Relaxed structures: ZnSiO3

In ZnSiO3, every Zn atom was replaced by Mg or Cd. Each began in the structure of ZnSiO3, and the atoms and the lattice relaxed within its symmetry.

ZnSiO3 (R32), relaxed in WC (SIESTA):
{"group": "R32", "cell": {"a": 4.933, "c": 12.746}, "sites": [["O", "9d", 0, 0.6437, 0], ["O", "9e", 0, 0.2691, 0.5], ["Si", "6c", 0, 0, 0.398], ["Zn", "6c", 0, 0, 0.1153]]}

MgSiO3 (R32), relaxed in WC (SIESTA):
{"group": "R32", "cell": {"a": 4.89, "c": 12.808}, "sites": [["Mg", "6c", 0, 0, 0.1083], ["O", "9d", 0, 0.6524, 0], ["O", "9e", 0, 0.2729, 0.5], ["Si", "6c", 0, 0, 0.4009]]}

CdSiO3 (R32), relaxed in PBEsol (VASP):
{"group": "R32", "cell": {"a": 5.239, "c": 12.915}, "sites": [["Cd", "6c", 0, 0, 0.1128], ["O", "9d", 0, 0.615, 0], ["O", "9e", 0, 0.2486, 0.5], ["Si", "6c", 0, 0, 0.3993]]}

CdSiO3 (R32), relaxed in r2SCAN (VASP):
{"group": "R32", "cell": {"a": 5.241, "c": 12.894}, "sites": [["Cd", "6c", 0, 0, 0.113], ["O", "9d", 0, 0.6135, 0], ["O", "9e", 0, 0.2476, 0.5], ["Si", "6c", 0, 0, 0.3997]]}

CdSiO3 (R32), relaxed in WC (SIESTA):
{"group": "R32", "cell": {"a": 5.265, "c": 12.89}, "sites": [["Cd", "6c", 0, 0, 0.1155], ["O", "9d", 0, 0.618, 0], ["O", "9e", 0, 0.2488, 0.5], ["Si", "6c", 0, 0, 0.3984]]}

CdSiO3 (R32), held on the lattice of ZnSiO3, relaxed in PBEsol (VASP):
{"group": "R32", "cell": {"a": 4.917, "c": 12.773}, "sites": [["Cd", "6c", 0, 0, 0.1041], ["O", "9d", 0, 0.6116, 0], ["O", "9e", 0, 0.2553, 0.5], ["Si", "6c", 0, 0, 0.4004]]}

CdSiO3 (R32), held on the lattice of ZnSiO3, relaxed in r2SCAN (VASP):
{"group": "R32", "cell": {"a": 4.91, "c": 12.755}, "sites": [["Cd", "6c", 0, 0, 0.1039], ["O", "9d", 0, 0.61, 0], ["O", "9e", 0, 0.2546, 0.5], ["Si", "6c", 0, 0, 0.4006]]}

CdSiO3 (R32), held on the lattice of ZnSiO3, relaxed in WC (SIESTA):
{"group": "R32", "cell": {"a": 4.929, "c": 12.741}, "sites": [["Cd", "6c", 0, 0, 0.1061], ["O", "9d", 0, 0.6148, 0], ["O", "9e", 0, 0.2552, 0.5], ["Si", "6c", 0, 0, 0.3997]]}
